Relaxed structures: La5Zn2Sn

In La5Zn2Sn, every Zn atom was replaced by Ga, Ag or Cd. Each began in the structure of La5Zn2Sn, and the atoms and the lattice relaxed within its symmetry.

La5Zn2Sn (I4/mcm), relaxed in r2SCAN:
{"group": "I4/mcm", "cell": {"a": 8.617, "c": 13.26}, "sites": [["La", "4c", 0, 0, 0], ["La", "16l", 0.1568, 0.3432, 0.1463], ["Sn", "4a", 0, 0, 0.25], ["Zn", "8h", 0.1382, 0.3618, 0.5]]}

La5Zn2Sn (I4/mcm), relaxed in PBEsol:
{"group": "I4/mcm", "cell": {"a": 8.439, "c": 13.014}, "sites": [["La", "4c", 0, 0, 0], ["La", "16l", 0.1591, 0.3409, 0.1479], ["Sn", "4a", 0, 0, 0.25], ["Zn", "8h", 0.1348, 0.3652, 0.5]]}

La5Zn2Sn (I4/mcm), relaxed in r2SCAN+D3(BJ)+SOC:
{"group": "I4/mcm", "cell": {"a": 8.55, "c": 13.143}, "sites": [["La", "4c", 0, 0, 0], ["La", "16l", 0.1569, 0.3431, 0.147], ["Sn", "4a", 0, 0, 0.25], ["Zn", "8h", 0.1379, 0.3621, 0.5]]}

La5Ga2Sn (I4/mcm), relaxed in PBEsol:
{"group": "I4/mcm", "cell": {"a": 8.286, "c": 13.661}, "sites": [["Ga", "8h", 0.1193, 0.3807, 0.5], ["La", "4c", 0, 0, 0], ["La", "16l", 0.1723, 0.3277, 0.1481], ["Sn", "4a", 0, 0, 0.25]]}

La5Ag2Sn (I4/mcm), relaxed in PBEsol:
{"group": "I4/mcm", "cell": {"a": 8.42, "c": 13.288}, "sites": [["Ag", "8h", 0.1265, 0.3735, 0.5], ["La", "4c", 0, 0, 0], ["La", "16l", 0.1618, 0.3382, 0.1505], ["Sn", "4a", 0, 0, 0.25]]}

La5Cd2Sn (I4/mcm), relaxed in PBEsol:
{"group": "I4/mcm", "cell": {"a": 8.617, "c": 13.071}, "sites": [["Cd", "8h", 0.1269, 0.3731, 0.5], ["La", "4c", 0, 0, 0], ["La", "16l", 0.1661, 0.3339, 0.1605], ["Sn", "4a", 0, 0, 0.25]]}

La5Cd2Sn (I4/mcm), relaxed in r2SCAN+D3(BJ)+SOC:
{"group": "I4/mcm", "cell": {"a": 8.747, "c": 13.209}, "sites": [["Cd", "8h", 0.1275, 0.3725, 0.5], ["La", "4c", 0, 0, 0], ["La", "16l", 0.1655, 0.3345, 0.1575], ["Sn", "4a", 0, 0, 0.25]]}

La5Cd2Sn (I4/mcm), held on the lattice of La5Zn2Sn, relaxed in r2SCAN:
{"group": "I4/mcm", "cell": {"a": 8.616, "c": 13.262}, "sites": [["Cd", "8h", 0.1269, 0.3731, 0.5], ["La", "4c", 0, 0, 0], ["La", "16l", 0.1659, 0.3341, 0.1588], ["Sn", "4a", 0, 0, 0.25]]}

La5Cd2Sn (I4/mcm), held on the lattice of La5Zn2Sn, relaxed in PBEsol:
{"group": "I4/mcm", "cell": {"a": 8.44, "c": 13.012}, "sites": [["Cd", "8h", 0.1272, 0.3728, 0.5], ["La", "4c", 0, 0, 0], ["La", "16l", 0.1656, 0.3344, 0.1624], ["Sn", "4a", 0, 0, 0.25]]}
